Relaxed structures: Co2NiCu

In Co2NiCu, every Cu atom was replaced by Fe, Ag or Pt. Each began in the structure of Co2NiCu, and the atoms and the lattice relaxed within its symmetry.

Co2NiPt (I4/mmm), spin-polarized, relaxed in PBEsol (VASP):
{"group": "I4/mmm", "cell": {"a": 3.576, "c": 7.311}, "sites": [["Co", "4d", 0, 0.5, 0.25], ["Ni", "2b", 0, 0, 0.5], ["Pt", "2a", 0, 0, 0]]}

Co2NiPt (I4/mmm), held on the lattice of Co2NiCu, spin-polarized, relaxed in PBEsol (VASP):
{"group": "I4/mmm", "cell": {"a": 3.431, "c": 7.224}, "sites": [["Co", "4d", 0, 0.5, 0.25], ["Ni", "2b", 0, 0, 0.5], ["Pt", "2a", 0, 0, 0]]}
